Relaxed structures: ScNbSn4

Biaxial strain was applied to ScNbSn4 in the (110) plane. Positive strain is tensile. The atoms and the rest of the lattice relaxed, so that the only stress is the imposed one.

ScNbSn4 (I422), -1.5% biaxial strain in the (110) plane, relaxed in PBEsol (VASP):
{"group": "F222", "cell": {"a": 5.507, "b": 9.769, "c": 10.015}, "sites": [["Nb", "4b", 0, 0, 0.5], ["Sc", "4a", 0, 0, 0], ["Sn", "8h", 0.25, 0.25, 0.5902], ["Sn", "8i", 0.25, 0.0872, 0.25]]}

ScNbSn4 (I422), -0.75% biaxial strain in the (110) plane, relaxed in PBEsol (VASP):
{"group": "F222", "cell": {"a": 5.549, "b": 9.844, "c": 9.967}, "sites": [["Nb", "4b", 0, 0, 0.5], ["Sc", "4a", 0, 0, 0], ["Sn", "8h", 0.25, 0.25, 0.5882], ["Sn", "8i", 0.25, 0.0867, 0.25]]}

ScNbSn4 (I422), +0.75% biaxial strain in the (110) plane, relaxed in PBEsol (VASP):
{"group": "F222", "cell": {"a": 5.633, "b": 9.869, "c": 9.992}, "sites": [["Nb", "4b", 0, 0, 0.5], ["Sc", "4a", 0, 0, 0], ["Sn", "8h", 0.25, 0.25, 0.5858], ["Sn", "8i", 0.25, 0.0842, 0.25]]}

ScNbSn4 (I422), +1.5% biaxial strain in the (110) plane, relaxed in PBEsol (VASP):
{"group": "F222", "cell": {"a": 5.675, "b": 9.819, "c": 10.067}, "sites": [["Nb", "4b", 0, 0, 0.5], ["Sc", "4a", 0, 0, 0], ["Sn", "8h", 0.25, 0.25, 0.5854], ["Sn", "8i", 0.25, 0.0822, 0.25]]}

ScNbSn4 (I422), +1.5% biaxial strain in the (110) plane, other dimensions held, relaxed in PBEsol (VASP):
{"group": "F222", "cell": {"a": 5.675, "b": 9.918, "c": 10.067}, "sites": [["Nb", "4b", 0, 0, 0.5], ["Sc", "4a", 0, 0, 0], ["Sn", "8h", 0.25, 0.25, 0.5822], ["Sn", "8i", 0.25, 0.0811, 0.25]]}
